Relaxed structures: Ta2V3W

One point defect at a time was put into Ta2V3W: V vacancy; Ta vacancy; O interstitial. The perfect cell has 24 atoms. Its lattice was held, and the atoms relaxed.

A neutral V vacancy in Ta2V3W (R-3m), 24-atom cell, relaxed in r2SCAN:
{"group": "C2/m", "cell": {"a": 10.189, "b": 10.148, "c": 7.19, "beta": 90.33}, "sites": [["Ta", "4i", 0.1297, 0.5, 0.6093], ["Ta", "4i", 0.1306, 0, 0.6307], ["Ta", "8j", 0.1295, 0.2407, 0.8715], ["V", "2a", 0, 0, 0], ["V", "4f", 0.25, 0.25, 0.5], ["V", "8j", 0.1145, 0.376, 0.2376], ["V", "8j", 0.1258, 0.1254, 0.248], ["W", "4h", 0, 0.2507, 0.5], ["W", "4i", 0.2355, 0.5, 0.9884]]}

A neutral V vacancy in Ta2V3W (R-3m), 24-atom cell, relaxed in PBEsol:
{"group": "C2/m", "cell": {"a": 10.14, "b": 10.073, "c": 7.147, "beta": 90.54}, "sites": [["Ta", "4i", 0.1299, 0.5, 0.6094], ["Ta", "4i", 0.1305, 0, 0.6306], ["Ta", "8j", 0.1295, 0.2407, 0.8714], ["V", "2a", 0, 0, 0], ["V", "4f", 0.25, 0.25, 0.5], ["V", "8j", 0.1143, 0.3763, 0.2374], ["V", "8j", 0.1257, 0.1253, 0.248], ["W", "4h", 0, 0.2506, 0.5], ["W", "4i", 0.2351, 0.5, 0.9884]]}

A neutral V vacancy in Ta2V3W (R-3m), 24-atom cell, relaxed in r2SCAN+D3(BJ)-ATM:
{"group": "C2/m", "cell": {"a": 10.163, "b": 10.119, "c": 7.171, "beta": 90.35}, "sites": [["Ta", "4i", 0.1297, 0.5, 0.6093], ["Ta", "4i", 0.1306, 0, 0.6308], ["Ta", "8j", 0.1295, 0.2407, 0.8715], ["V", "2a", 0, 0, 0], ["V", "4f", 0.25, 0.25, 0.5], ["V", "8j", 0.1141, 0.3761, 0.2373], ["V", "8j", 0.1258, 0.1254, 0.248], ["W", "4h", 0, 0.2506, 0.5], ["W", "4i", 0.235, 0.5, 0.9882]]}

A neutral Ta vacancy in Ta2V3W (R-3m), 24-atom cell, relaxed in r2SCAN:
{"group": "R3m", "cell": {"a": 10.148, "c": 12.504}, "sites": [["Ta", "3a", 0, 0, 0.3664], ["Ta", "9b", 0.1669, 0.3338, 0.9581], ["Ta", "9b", 0.1708, 0.3415, 0.7112], ["V", "9b", 0.0846, 0.1692, 0.1681], ["V", "9b", 0.1672, 0.0836, 0.8345], ["V", "18c", 0.0011, 0.2505, 0.4989], ["W", "3a", 0, 0, 0], ["W", "9b", 0.1695, 0.339, 0.3333]]}

A neutral Ta vacancy in Ta2V3W (R-3m), 24-atom cell, relaxed in PBEsol:
{"group": "R3m", "cell": {"a": 10.073, "c": 12.46}, "sites": [["Ta", "3a", 0, 0, 0.3673], ["Ta", "9b", 0.1669, 0.3339, 0.9581], ["Ta", "9b", 0.17, 0.34, 0.7109], ["V", "9b", 0.0846, 0.1691, 0.168], ["V", "9b", 0.1671, 0.0836, 0.8344], ["V", "18c", 0.0011, 0.2503, 0.499], ["W", "3a", 0, 0, 0.0003], ["W", "9b", 0.1696, 0.3391, 0.3333]]}

A neutral Ta vacancy in Ta2V3W (R-3m), 24-atom cell, relaxed in r2SCAN+D3(BJ)-ATM:
{"group": "R3m", "cell": {"a": 10.119, "c": 12.473}, "sites": [["Ta", "3a", 0, 0, 0.3667], ["Ta", "9b", 0.1669, 0.3338, 0.9581], ["Ta", "9b", 0.1706, 0.3413, 0.7112], ["V", "9b", 0.0847, 0.1694, 0.1682], ["V", "9b", 0.167, 0.0835, 0.8343], ["V", "18c", 0.0012, 0.2502, 0.499], ["W", "3a", 0, 0, 0], ["W", "9b", 0.1698, 0.3396, 0.3333]]}

A neutral O interstitial in Ta2V3W (R-3m), 24-atom cell, relaxed in r2SCAN:
25
Lattice="-5.0738 2.9294 -4.1682 5.0738 2.9294 -4.1682 0 -5.8587 -4.1682" pbc="T T T"
V -1.277 0.683 -10.434
V 1.236 0.715 -10.416
Ta -2.553 -1.514 -8.869
Ta -0.012 2.887 -8.869
Ta 2.491 -1.492 -8.849
W -2.524 1.403 -8.365
W 2.515 1.392 -8.369
Ta 0.003 -0.056 -7.858
V 1.289 -2.273 -6.302
V -1.264 -2.216 -6.265
V -2.56 -0.057 -6.31
V 2.566 -0.061 -6.302
V 1.24 2.122 -6.265
V -1.277 2.165 -6.31
V -3.754 2.114 -6.224
V 3.799 2.116 -6.231
V -0.048 4.35 -6.248
Ta 0.129 -0.128 -4.857
W 0.005 2.904 -4.201
W 5.031 2.9 -4.183
Ta 0.009 -2.977 -3.667
Ta 2.536 1.399 -3.667
Ta -2.717 1.515 -3.624
O -1.026 0.538 -3.418
V 0.021 1.43 -2.063

A neutral O interstitial in Ta2V3W (R-3m), 24-atom cell, relaxed in PBEsol:
25
Lattice="-5.0367 2.9079 -4.1534 5.0367 2.9079 -4.1534 0 -5.8159 -4.1534" pbc="T T T"
V -1.269 0.679 -10.397
V 1.227 0.709 -10.383
Ta -2.533 -1.501 -8.838
Ta 2.474 -1.482 -8.823
Ta -0.013 2.863 -8.838
W -2.508 1.395 -8.333
W 2.496 1.382 -8.341
Ta 0.002 -0.054 -7.834
V 1.281 -2.255 -6.281
V -2.539 -0.055 -6.283
V 2.547 -0.063 -6.281
V -1.268 2.146 -6.283
V -1.254 -2.202 -6.246
V -3.73 2.1 -6.203
V 1.233 2.106 -6.246
V 3.769 2.094 -6.202
V -0.047 4.319 -6.23
Ta 0.121 -0.123 -4.846
W 0.005 2.883 -4.188
W 4.993 2.88 -4.166
Ta 0.007 -2.954 -3.653
Ta 2.515 1.39 -3.653
Ta -2.695 1.503 -3.619
O -1.01 0.53 -3.385
V 0.025 1.424 -2.049

A neutral O interstitial in Ta2V3W (R-3m), 24-atom cell, relaxed in r2SCAN+D3(BJ)-ATM:
25
Lattice="-5.0595 2.9211 -4.1578 5.0595 2.9211 -4.1578 0 -5.8422 -4.1578" pbc="T T T"
V -1.273 0.681 -10.408
V 1.232 0.713 -10.389
Ta -2.546 -1.51 -8.847
Ta 2.484 -1.488 -8.828
Ta -0.012 2.879 -8.847
W -2.516 1.399 -8.344
W 2.509 1.39 -8.347
Ta 0.004 -0.056 -7.839
V 1.286 -2.267 -6.287
V -2.552 -0.056 -6.294
V 2.56 -0.061 -6.287
V -1.274 2.158 -6.294
V -1.26 -2.21 -6.249
V -3.744 2.108 -6.209
V 1.237 2.116 -6.249
V 3.788 2.109 -6.214
V -0.048 4.338 -6.232
Ta 0.13 -0.129 -4.847
W 0.004 2.893 -4.189
W 5.016 2.893 -4.172
Ta 0.01 -2.968 -3.658
Ta 2.528 1.395 -3.658
Ta -2.711 1.512 -3.615
O -1.023 0.537 -3.41
V 0.021 1.426 -2.056
